Relaxed structures: InBPAs

In InBPAs, every P atom was replaced by N or Sb. Each began in the structure of InBPAs, and the atoms and the lattice relaxed within its symmetry.

InBPAs (P3m1), unstable to distortion according to a learned potential, relaxed in PBE (VASP):
{"group": "P3m1", "cell": {"a": 3.663, "c": 6.65}, "sites": [["As", "1b", "1/3", "2/3", 0.0634], ["B", "1b", "1/3", "2/3", 0.377], ["In", "1c", "2/3", "1/3", 0.8469], ["P", "1c", "2/3", "1/3", 0.4626]]}

InBSbAs (P3m1), relaxed in PBE (VASP):
{"group": "P3m1", "cell": {"a": 4.001, "c": 6.838}, "sites": [["As", "1b", "1/3", "2/3", 0.0496], ["B", "1b", "1/3", "2/3", 0.3574], ["In", "1c", "2/3", "1/3", 0.8795], ["Sb", "1c", "2/3", "1/3", 0.4635]]}
